Crystal record: La4SbN2 (Cmcm)

The starting structure is a calculated one from the Alexandria database (agm003454773).

How was it computed?
PBEsol: plane-wave DFT (our DFT code), gave the structure
SevenNet-l3i5: machine-learned potential, relaxed for itself
r2SCAN: meta-GGA DFT (our DFT code), relaxed for itself
mTASK: meta-GGA DFT (VASP), at the PBEsol geometry

Computing times, on virtual CPUs of a shared AMD EPYC server
Method | k-points | One run
PBEsol (our DFT code) | 8×8×3 | 38 s on 8 CPUs
r2SCAN (our DFT code) | 8×8×3 | 37 s on 4 CPUs
mTASK (VASP) | 8×8×3 | not given
r2SCAN (VASP) | 8×8×3 | not given
HSE06 (our DFT code) | 8×8×3 | 26 min on 16 CPUs
HSE06 (VASP) | 5×5×1 | not given
SevenNet-l3i5 | n/a | under 1 s on 1 CPU
One run is the wall time to compute the 14-atom cell from scratch, at fixed geometry with those k-points, plus any analysis of its bands, orbitals and charges, which differs between methods.

mTASK is a more strongly nonlocal form of the meta-GGA TASK, made for the gaps of low-dimensional materials. The density of states is a broadened average over interpolated bands, and can be 20% or more from the value at the Fermi level itself. A review of the runs doubts the density of states from mTASK (VASP), as a missing or small moment may come from starting with too little spin, or none.

What does the calculation predict?
Method | Formation energy (eV/atom) | Bulk modulus (GPa) | Density of states within 0.4 eV of E_F (states/eV per atom) | Shear modulus (GPa)
PBEsol | −1.146 | n/a | 0.61 | n/a
SevenNet-l3i5 | −1.153 | 80 | n/a | 23
r2SCAN | −1.259 | 75 | 0.59 | 35
mTASK | n/a | n/a | 0.46 | n/a

What is known of its stability?
At 0 K, PBEsol finds no imaginary vibration at the zone centre, though SevenNet-l3i5 finds it unstable, with imaginary vibration at the zone centre (down to 48i cm⁻¹).

Where are the atoms?
{"space_group": "Cmcm (No. 63)", "abc_angstrom": [4, 12.631, 12.965], "angles": [90, 90, 90], "sites": [["N", "8f", 0, 0.36, 0.0586], ["Sb", "4c", 0, 0.1023, 0.25], ["La", "4a", 0, 0, 0], ["La", "4c", 0, 0.4123, 0.25], ["La", "8f", 0, 0.7357, 0.1028]]}